Relaxed structures: Ca4MgGa3

One point defect at a time was put into Ca4MgGa3: Ga vacancy (site 2 of 3); Ga vacancy (site 3 of 3). The perfect cell has 32 atoms. Its lattice was held, and the atoms relaxed.

Ca4MgGa3 (P4/mmm), relaxed in r2SCAN:
{"group": "P4/mmm", "cell": {"a": 5.286, "c": 7.302}, "sites": [["Ca", "4i", 0, 0.5, 0.26], ["Ga", "1b", 0, 0, 0.5], ["Ga", "1c", 0.5, 0.5, 0], ["Ga", "1d", 0.5, 0.5, 0.5], ["Mg", "1a", 0, 0, 0]]}

Ca4MgGa3 (P4/mmm), relaxed in PBEsol:
{"group": "P4/mmm", "cell": {"a": 5.233, "c": 7.222}, "sites": [["Ca", "4i", 0, 0.5, 0.2596], ["Ga", "1b", 0, 0, 0.5], ["Ga", "1c", 0.5, 0.5, 0], ["Ga", "1d", 0.5, 0.5, 0.5], ["Mg", "1a", 0, 0, 0]]}

Ca4MgGa3 (P4/mmm), relaxed in r2SCAN+SOC:
{"group": "P4/mmm", "cell": {"a": 5.283, "c": 7.308}, "sites": [["Ca", "4i", 0, 0.5, 0.2602], ["Ga", "1b", 0, 0, 0.5], ["Ga", "1c", 0.5, 0.5, 0], ["Ga", "1d", 0.5, 0.5, 0.5], ["Mg", "1a", 0, 0, 0]]}

A neutral Ga vacancy (site 2 of 3) in Ca4MgGa3 (P4/mmm), 32-atom cell, relaxed in r2SCAN:
{"group": "I4/mmm", "cell": {"a": 10.572, "c": 14.603}, "sites": [["Ca", "16n", 0, 0.2498, 0.1321], ["Ca", "16n", 0, 0.2527, 0.3684], ["Ga", "2a", 0, 0, 0], ["Ga", "4c", 0, 0.5, 0], ["Ga", "4d", 0, 0.5, 0.25], ["Ga", "4e", 0, 0, 0.251], ["Ga", "8f", 0.25, 0.25, 0.25], ["Mg", "8h", 0.2441, 0.2441, 0]]}

A neutral Ga vacancy (site 2 of 3) in Ca4MgGa3 (P4/mmm), 32-atom cell, relaxed in PBEsol:
{"group": "I4/mmm", "cell": {"a": 10.467, "c": 14.444}, "sites": [["Ca", "16n", 0, 0.2502, 0.1318], ["Ca", "16n", 0, 0.2521, 0.3688], ["Ga", "2a", 0, 0, 0], ["Ga", "4c", 0, 0.5, 0], ["Ga", "4d", 0, 0.5, 0.25], ["Ga", "4e", 0, 0, 0.2496], ["Ga", "8f", 0.25, 0.25, 0.25], ["Mg", "8h", 0.244, 0.244, 0]]}

A neutral Ga vacancy (site 2 of 3) in Ca4MgGa3 (P4/mmm), 32-atom cell, relaxed in r2SCAN+SOC:
{"group": "I4/mmm", "cell": {"a": 10.566, "c": 14.616}, "sites": [["Ca", "16n", 0, 0.2498, 0.1322], ["Ca", "16n", 0, 0.2526, 0.3684], ["Ga", "2a", 0, 0, 0], ["Ga", "4c", 0, 0.5, 0], ["Ga", "4d", 0, 0.5, 0.25], ["Ga", "4e", 0, 0, 0.2508], ["Ga", "8f", 0.25, 0.25, 0.25], ["Mg", "8h", 0.2441, 0.2441, 0]]}

A neutral Ga vacancy (site 3 of 3) in Ca4MgGa3 (P4/mmm), 32-atom cell, relaxed in r2SCAN:
{"group": "I4/mmm", "cell": {"a": 10.572, "c": 14.603}, "sites": [["Ca", "16n", 0, 0.2497, 0.3807], ["Ca", "16n", 0, 0.2497, 0.1192], ["Ga", "2a", 0, 0, 0], ["Ga", "4c", 0, 0.5, 0], ["Ga", "4d", 0, 0.5, 0.25], ["Ga", "4e", 0, 0, 0.2489], ["Ga", "8h", 0.2499, 0.2499, 0.5], ["Mg", "8f", 0.25, 0.25, 0.25]]}

A neutral Ga vacancy (site 3 of 3) in Ca4MgGa3 (P4/mmm), 32-atom cell, relaxed in PBEsol:
{"group": "I4/mmm", "cell": {"a": 10.467, "c": 14.444}, "sites": [["Ca", "16n", 0, 0.2489, 0.3807], ["Ca", "16n", 0, 0.25, 0.1196], ["Ga", "2a", 0, 0, 0], ["Ga", "4c", 0, 0.5, 0], ["Ga", "4d", 0, 0.5, 0.25], ["Ga", "4e", 0, 0, 0.2474], ["Ga", "8h", 0.249, 0.249, 0], ["Mg", "8f", 0.25, 0.25, 0.25]]}

A neutral Ga vacancy (site 3 of 3) in Ca4MgGa3 (P4/mmm), 32-atom cell, relaxed in r2SCAN+SOC:
{"group": "I4/mmm", "cell": {"a": 10.566, "c": 14.616}, "sites": [["Ca", "16n", 0, 0.2497, 0.1192], ["Ca", "16n", 0, 0.2497, 0.3808], ["Ga", "2a", 0, 0, 0], ["Ga", "4c", 0, 0.5, 0], ["Ga", "4d", 0, 0.5, 0.25], ["Ga", "4e", 0, 0, 0.2488], ["Ga", "8h", 0.25, 0.25, 0.5], ["Mg", "8f", 0.25, 0.25, 0.25]]}
